Relaxed structures: Y2AuCu

In Y2AuCu, every Au atom was replaced by Ag, Cd or Pt. Each began in the structure of Y2AuCu, and the atoms and the lattice relaxed within its symmetry.

Y2AuCu (P4/mmm), relaxed in PBEsol (our DFT code):
{"group": "P4/mmm", "cell": {"a": 4.938, "c": 3.503}, "sites": [["Au", "1c", 0.5, 0.5, 0], ["Cu", "1a", 0, 0, 0], ["Y", "2e", 0, 0.5, 0.5]]}

Y2AuCu (P4/mmm), relaxed in N12 (VASP):
{"group": "P4/mmm", "cell": {"a": 4.966, "c": 3.515}, "sites": [["Au", "1c", 0.5, 0.5, 0], ["Cu", "1a", 0, 0, 0], ["Y", "2e", 0, 0.5, 0.5]]}

Y2AuCu (P4/mmm), relaxed in LDA (VASP):
{"group": "P4/mmm", "cell": {"a": 4.887, "c": 3.467}, "sites": [["Au", "1c", 0.5, 0.5, 0], ["Cu", "1a", 0, 0, 0], ["Y", "2e", 0, 0.5, 0.5]]}

Y2AuCu (P4/mmm), relaxed in r2SCAN+D3(BJ)-ATM (our DFT code):
{"group": "P4/mmm", "cell": {"a": 4.978, "c": 3.512}, "sites": [["Au", "1c", 0.5, 0.5, 0], ["Cu", "1a", 0, 0, 0], ["Y", "2e", 0, 0.5, 0.5]]}

Y2AuCu (P4/mmm), relaxed in HSE06 (our DFT code):
{"group": "P4/mmm", "cell": {"a": 5.002, "c": 3.576}, "sites": [["Au", "1c", 0.5, 0.5, 0], ["Cu", "1a", 0, 0, 0], ["Y", "2e", 0, 0.5, 0.5]]}

Y2AgCu (P4/mmm), relaxed in PBEsol (our DFT code):
{"group": "P4/mmm", "cell": {"a": 4.956, "c": 3.525}, "sites": [["Ag", "1c", 0.5, 0.5, 0], ["Cu", "1a", 0, 0, 0], ["Y", "2e", 0, 0.5, 0.5]]}

Y2AgCu (P4/mmm), relaxed in N12 (VASP):
{"group": "P4/mmm", "cell": {"a": 4.99, "c": 3.545}, "sites": [["Ag", "1c", 0.5, 0.5, 0], ["Cu", "1a", 0, 0, 0], ["Y", "2e", 0, 0.5, 0.5]]}

Y2AgCu (P4/mmm), relaxed in LDA (VASP):
{"group": "P4/mmm", "cell": {"a": 4.897, "c": 3.485}, "sites": [["Ag", "1c", 0.5, 0.5, 0], ["Cu", "1a", 0, 0, 0], ["Y", "2e", 0, 0.5, 0.5]]}

Y2AgCu (P4/mmm), relaxed in HSE06 (our DFT code):
{"group": "P4/mmm", "cell": {"a": 5.047, "c": 3.593}, "sites": [["Ag", "1c", 0.5, 0.5, 0], ["Cu", "1a", 0, 0, 0], ["Y", "2e", 0, 0.5, 0.5]]}

Y2CdCu (P4/mmm), relaxed in PBEsol (our DFT code):
{"group": "P4/mmm", "cell": {"a": 5.035, "c": 3.591}, "sites": [["Cd", "1c", 0.5, 0.5, 0], ["Cu", "1a", 0, 0, 0], ["Y", "2e", 0, 0.5, 0.5]]}

Y2CdCu (P4/mmm), relaxed in N12 (VASP):
{"group": "P4/mmm", "cell": {"a": 5.074, "c": 3.605}, "sites": [["Cd", "1c", 0.5, 0.5, 0], ["Cu", "1a", 0, 0, 0], ["Y", "2e", 0, 0.5, 0.5]]}

Y2CdCu (P4/mmm), relaxed in LDA (VASP):
{"group": "P4/mmm", "cell": {"a": 4.973, "c": 3.554}, "sites": [["Cd", "1c", 0.5, 0.5, 0], ["Cu", "1a", 0, 0, 0], ["Y", "2e", 0, 0.5, 0.5]]}

Y2CdCu (P4/mmm), relaxed in HSE06 (our DFT code):
{"group": "P4/mmm", "cell": {"a": 5.156, "c": 3.631}, "sites": [["Cd", "1c", 0.5, 0.5, 0], ["Cu", "1a", 0, 0, 0], ["Y", "2e", 0, 0.5, 0.5]]}

Y2PtCu (P4/mmm), relaxed in PBEsol (our DFT code):
{"group": "P4/mmm", "cell": {"a": 4.849, "c": 3.455}, "sites": [["Cu", "1a", 0, 0, 0], ["Pt", "1c", 0.5, 0.5, 0], ["Y", "2e", 0, 0.5, 0.5]]}

Y2PtCu (P4/mmm), relaxed in N12 (VASP):
{"group": "P4/mmm", "cell": {"a": 4.873, "c": 3.456}, "sites": [["Cu", "1a", 0, 0, 0], ["Pt", "1c", 0.5, 0.5, 0], ["Y", "2e", 0, 0.5, 0.5]]}

Y2PtCu (P4/mmm), relaxed in LDA (VASP):
{"group": "P4/mmm", "cell": {"a": 4.801, "c": 3.424}, "sites": [["Cu", "1a", 0, 0, 0], ["Pt", "1c", 0.5, 0.5, 0], ["Y", "2e", 0, 0.5, 0.5]]}

Y2PtCu (P4/mmm), relaxed in r2SCAN+D3(BJ)-ATM (our DFT code):
{"group": "P4/mmm", "cell": {"a": 4.877, "c": 3.476}, "sites": [["Cu", "1a", 0, 0, 0], ["Pt", "1c", 0.5, 0.5, 0], ["Y", "2e", 0, 0.5, 0.5]]}

Y2PtCu (P4/mmm), relaxed in HSE06 (our DFT code):
{"group": "P4/mmm", "cell": {"a": 4.917, "c": 3.495}, "sites": [["Cu", "1a", 0, 0, 0], ["Pt", "1c", 0.5, 0.5, 0], ["Y", "2e", 0, 0.5, 0.5]]}
